Relaxed structures: BaSrF4

In BaSrF4, every F atom was replaced by H or Cl. Each began in the structure of BaSrF4, and the atoms and the lattice relaxed within its symmetry.

BaSrF4 (P4/mmm), relaxed in PBEsol (VASP):
{"group": "P4/mmm", "cell": {"a": 4.211, "c": 6.017}, "sites": [["Ba", "1d", 0.5, 0.5, 0.5], ["F", "4i", 0, 0.5, 0.2348], ["Sr", "1a", 0, 0, 0]]}

BaSrH4 (P4/mmm), relaxed in PBEsol (VASP):
{"group": "P4/mmm", "cell": {"a": 4.254, "c": 6.088}, "sites": [["Ba", "1d", 0.5, 0.5, 0.5], ["H", "4i", 0, 0.5, 0.2351], ["Sr", "1a", 0, 0, 0]]}
